Computed properties of LaPt3Zn2 (P6/mmm)

The starting structure is a calculated one from the Open Quantum Materials Database.

Method
The DFT code relaxed the cell in r2SCAN, with the DFT code's soft PAW datasets, plane waves to 500 eV, Gaussian smearing of 0.1 eV. A copy was also relaxed with the hybrid HSE06.

Computing times, on virtual CPUs of a shared AMD EPYC server
Method | k-points | One run
r2SCAN | 8×8×9 | 34 s on 1 CPU
r2SCAN (second run) | 8×8×9 | 19 s on 1 CPU
HSEsol | 7×7×7 | 35 s on 4 CPUs
HSE06 | 7×7×7 | 28 s on 6 CPUs
One run is the wall time to compute the 6-atom cell from scratch, at fixed geometry with those k-points, plus any analysis of its bands, orbitals and charges, which differs between methods.

The plasma energy is the unscreened one, from the bands' slopes on the Fermi surface, which was sampled on a fine grid of its own, and not on the k-mesh. It is not the plasmon's energy, which is shifted by transitions between bands. Among metals that have been measured, Drude fits to optical data mostly come within 10% of such values for simple and noble metals. They are up to about 40% lower for transition metals and their compounds, and lower still for strongly correlated ones. The mean over directions is a root mean square, and can be far from the value in any one direction: here the values in the basal plane and along c differ by a factor of up to 1.8. Spin-orbit coupling can matter with Pt: in tests on metals with 5d elements, it lowered the plasma energy by 5% typically and 17% at most. The product ρλ of resistivity and mean free path follows from the Fermi surface alone, which was sampled on a fine grid of its own, and not on the k-mesh. It assumes one mean free path λ for all electrons, and gives neither ρ nor λ by itself. The smaller it is, the less resistivity a thin film's or wire's surfaces add. As a guide to real films it is rough: among metals that have been measured, fits to resistivity against thickness match it for some, and are larger for most, at times tenfold. The mean over directions is a harmonic one, and can be far from the value in any one direction: here the values in the basal plane and along c differ by a factor of up to 2.4. Spin-orbit coupling can matter with Pt: in tests on W and Pt, it raised ρλ by 10 to 25%. HSE06 tends to make a metal's bands too wide and its moments too large, so a GGA is often nearer to measurement.

Structure
The crystal is hexagonal (P6/mmm). Its primitive cell in fractional coordinates:
a, b, c = 5.591, 5.591, 3.983 Å; α, β, γ = 90°, 90°, 120°
Zn 0.3333 0.6667 0
Zn 0.6667 0.3333 0
La 0 0 0
Pt 0.5 0 0.5
Pt 0.5 0.5 0.5
Pt 0 0.5 0.5

Properties
Method | Formation energy (eV/atom) | Volume per atom (Å³) | Drude plasma energy (mean over directions), in eV | Resistivity times mean free path, ρλ (mean over directions), in 10⁻¹⁶ Ω m²
r2SCAN | −0.926 | 17.97 | 4.96 | 14.3
HSE06 | −0.979 | 18.07 | n/a | n/a

It has no band gap in r2SCAN. It has none in HSEsol or HSE06 either.

Stability
At 0 K, PBEsol in a DFT program finds an imaginary vibration in a supercell of 72 atoms, which may only come from too few k-points.